Relaxed structures: BaSrTi2O6

A uniaxial stress strained BaSrTi2O6 along [001]. Positive strain is tensile. The atoms and the rest of the lattice relaxed, so that the only stress is the imposed one.

BaSrTi2O6 (Fm-3m), -1% uniaxial strain along [001], relaxed in PBE (VASP):
{"group": "I4/mmm", "cell": {"a": 5.656, "c": 7.899}, "sites": [["Ba", "2a", 0, 0, 0], ["O", "4c", 0, 0.5, 0], ["O", "8f", 0.25, 0.25, 0.25], ["Sr", "2b", 0, 0, 0.5], ["Ti", "4d", 0, 0.5, 0.25]]}

BaSrTi2O6 (Fm-3m), -2% uniaxial strain along [001], relaxed in PBE (VASP):
{"group": "I4/mmm", "cell": {"a": 5.672, "c": 7.819}, "sites": [["Ba", "2a", 0, 0, 0], ["O", "4c", 0, 0.5, 0], ["O", "8f", 0.25, 0.25, 0.25], ["Sr", "2b", 0, 0, 0.5], ["Ti", "4d", 0, 0.5, 0.25]]}

BaSrTi2O6 (Fm-3m), -3% uniaxial strain along [001], relaxed in PBE (VASP):
{"group": "I4/mmm", "cell": {"a": 5.687, "c": 7.739}, "sites": [["Ba", "2a", 0, 0, 0], ["O", "4c", 0, 0.5, 0], ["O", "8f", 0.25, 0.25, 0.25], ["Sr", "2b", 0, 0, 0.5], ["Ti", "4d", 0, 0.5, 0.25]]}

BaSrTi2O6 (Fm-3m), -3% uniaxial strain along [001], other dimensions held, relaxed in PBE (VASP):
{"group": "I4/mmm", "cell": {"a": 5.642, "c": 7.739}, "sites": [["Ba", "2a", 0, 0, 0], ["O", "4c", 0, 0.5, 0], ["O", "8f", 0.25, 0.25, 0.25], ["Sr", "2b", 0, 0, 0.5], ["Ti", "4d", 0, 0.5, 0.25]]}
